Crystal record: Sc6YBiO12 (R-3)

Sc6YBiO12 was built from Sc3AlO6 (R-3) by replacing Al by Y, then replacing 50% of the Y by Ga in an ordered pattern, then replacing Ga by Bi.

The geometry is from HSE06 (our DFT code, 420 eV cutoff) under symmetry constraints. Values from r2SCAN (our DFT code) and the machine-learned potential MACE-MPA-0 follow a separate relaxation.

Computing times, on virtual CPUs of a shared AMD EPYC server
Method | k-points | One run
HSE06 (our DFT code) | 4×4×4 | 49 s on 4 CPUs
r2SCAN (our DFT code) | 4×4×4 | 39 s on 1 CPU
TPSS (VASP) | 4×4×4 | not given
LMBJ (VASP) | 4×4×4 | not given
HSEsol (our DFT code) | 3×3×3 | 46 s on 2 CPUs
HSE06+BSE (VASP) | 4×4×4 | not given
MACE-MPA-0 | n/a | under 1 s on 1 CPU
One run is the wall time to compute the 20-atom cell from scratch, at fixed geometry with those k-points, plus any analysis of its bands, orbitals and charges, which differs between methods. Semilocal runs correct the energies, forces and stresses of HSEsol (our DFT code) for a coarse k-mesh, and a single run's time leaves them out. The time of a method with +BSE in its name includes its semilocal bands and screening, but not the run whose gap it borrows.

Spin-orbit coupling is left out of the properties listed below, though the crystal holds Bi.

data_Sc6YBiO12
_symmetry_space_group_name_H-M 'R-3'
_symmetry_Int_Tables_number 148
_cell_length_a 9.059
_cell_length_b 9.059
_cell_length_c 10.925
_cell_angle_alpha 90
_cell_angle_beta 90
_cell_angle_gamma 120
loop_
_atom_site_label
_atom_site_fract_x
_atom_site_fract_y
_atom_site_fract_z
O1 0.1918 0.1655 0.146
O2 0.0183 0.2215 0.3976
Bi1 0 0 0
Y1 0 0 0.5
Sc1 0.037 0.2633 0.2143

Y has 6 O at 2.23 Å; Sc has 6 O at 2.03 to 2.29 Å; Bi has 6 O at 2.28 Å.

At 0 K, HSE06 finds no imaginary vibration at the zone centre.

Property | HSE06 | r2SCAN | MACE-MPA-0
Band gap (eV) | 4.00 | 3.04 | n/a
Formation energy (eV/atom) | −3.270 | −3.398 | −3.280
Volume per atom (Å³) | 12.94 | 12.99 | 13.35
Bulk modulus (GPa) | n/a | n/a | 141
Harmonic-mean electron mass (m_e) | n/a | 3.423 | n/a
Harmonic-mean hole mass (m_e) | n/a | 2.01 | n/a

In HSE06 the gap is indirect. In VASP, PBEsol gives a harmonic-mean electron mass of 2.600 m_e (while in our DFT code it gives 3.508 m_e). LMBJ in the program VASP disagrees on the harmonic-mean hole mass, giving 2.92 m_e. Excitons were added by the Bethe-Salpeter equation (HSE06+BSE, in VASP), on PBEsol bands moved rigidly to the gap of HSE06. In tests, such excitons' binding energies lay up to 35% above those of published calculations. The ions are held still. In a polar crystal their screening weakens the real binding, at times severalfold if it is well under 1 eV. The equation's k-mesh and limited bands can put its refractive index 5% off, or 10% near the absorption edge. HSE06's gap is often 1 to 3 eV too narrow in a wide-gap crystal, and about 1 eV in a thin film, which puts the excitons too low by as much, and an index up to 15% too high. In HSE06+BSE, the lowest direct exciton's binding energy is 0.54 eV, the lowest bright exciton's energy is 3.62 eV and the mean refractive index at 589 nm is 2.26. The binding energy counts from the smallest direct gap, and that exciton is bright.